Relaxed structures: TiNbWAl

One point defect at a time was put into TiNbWAl: W-on-Ti antisite; W-on-Nb antisite; Ti-on-W antisite. The perfect cell has 32 atoms. Its lattice was held, and the atoms relaxed.

A neutral W-on-Ti antisite in TiNbWAl (F-43m), 32-atom cell, relaxed in r2SCAN:
{"group": "F-43m", "cell": {"a": 12.807}, "sites": [["Al", "16e", 0.1245, 0.1245, 0.8755], ["Al", "16e", 0.1253, 0.1253, 0.3747], ["Nb", "4c", 0.25, 0.25, 0.25], ["Nb", "4d", 0.25, 0.25, 0.75], ["Nb", "24f", 0, 0, 0.2501], ["Ti", "4b", 0, 0, 0.5], ["Ti", "24g", 0.0004, 0.25, 0.25], ["W", "4a", 0, 0, 0], ["W", "16e", 0.1229, 0.1229, 0.1229], ["W", "16e", 0.1249, 0.1249, 0.6249]]}

A neutral W-on-Ti antisite in TiNbWAl (F-43m), 32-atom cell, relaxed in PBEsol:
{"group": "F-43m", "cell": {"a": 12.722}, "sites": [["Al", "16e", 0.1247, 0.1247, 0.8753], ["Al", "16e", 0.1253, 0.1253, 0.3747], ["Nb", "4c", 0.25, 0.25, 0.25], ["Nb", "4d", 0.25, 0.25, 0.75], ["Nb", "24f", 0, 0, 0.25], ["Ti", "4b", 0, 0, 0.5], ["Ti", "24g", 0.0004, 0.25, 0.25], ["W", "4a", 0, 0, 0], ["W", "16e", 0.1232, 0.1232, 0.1232], ["W", "16e", 0.1249, 0.1249, 0.6249]]}

A neutral W-on-Nb antisite in TiNbWAl (F-43m), 32-atom cell, relaxed in r2SCAN:
{"group": "F-43m", "cell": {"a": 12.807}, "sites": [["Al", "16e", 0.125, 0.125, 0.375], ["Al", "16e", 0.1266, 0.1266, 0.8734], ["Nb", "4c", 0.25, 0.25, 0.25], ["Nb", "24f", 0, 0, 0.2503], ["Ti", "4a", 0, 0, 0], ["Ti", "4b", 0, 0, 0.5], ["Ti", "24g", 0.0001, 0.25, 0.75], ["W", "4d", 0.25, 0.25, 0.75], ["W", "16e", 0.1251, 0.1251, 0.1251], ["W", "16e", 0.1272, 0.1272, 0.6272]]}

A neutral W-on-Nb antisite in TiNbWAl (F-43m), 32-atom cell, relaxed in PBEsol:
{"group": "F-43m", "cell": {"a": 12.722}, "sites": [["Al", "16e", 0.125, 0.125, 0.375], ["Al", "16e", 0.1265, 0.1265, 0.8735], ["Nb", "4c", 0.25, 0.25, 0.25], ["Nb", "24f", 0, 0, 0.2502], ["Ti", "4a", 0, 0, 0], ["Ti", "4b", 0, 0, 0.5], ["Ti", "24g", 0.0001, 0.25, 0.75], ["W", "4d", 0.25, 0.25, 0.75], ["W", "16e", 0.1251, 0.1251, 0.1251], ["W", "16e", 0.127, 0.127, 0.627]]}

A neutral Ti-on-W antisite in TiNbWAl (F-43m), 32-atom cell, relaxed in r2SCAN:
{"group": "F-43m", "cell": {"a": 12.807}, "sites": [["Al", "4a", 0, 0, 0], ["Al", "4b", 0, 0, 0.5], ["Al", "24g", 0.0013, 0.25, 0.75], ["Nb", "16e", 0.1236, 0.1236, 0.8764], ["Nb", "16e", 0.1252, 0.1252, 0.3748], ["Ti", "4d", 0.25, 0.25, 0.75], ["Ti", "16e", 0.1241, 0.1241, 0.6241], ["Ti", "16e", 0.1253, 0.1253, 0.1253], ["W", "4c", 0.25, 0.25, 0.25], ["W", "24f", 0, 0, 0.2503]]}

A neutral Ti-on-W antisite in TiNbWAl (F-43m), 32-atom cell, relaxed in PBEsol:
{"group": "F-43m", "cell": {"a": 12.722}, "sites": [["Al", "4a", 0, 0, 0], ["Al", "4b", 0, 0, 0.5], ["Al", "24g", 0.0012, 0.25, 0.75], ["Nb", "16e", 0.1237, 0.1237, 0.8763], ["Nb", "16e", 0.1252, 0.1252, 0.3748], ["Ti", "4d", 0.25, 0.25, 0.75], ["Ti", "16e", 0.124, 0.124, 0.624], ["Ti", "16e", 0.1253, 0.1253, 0.1253], ["W", "4c", 0.25, 0.25, 0.25], ["W", "24f", 0, 0, 0.2503]]}
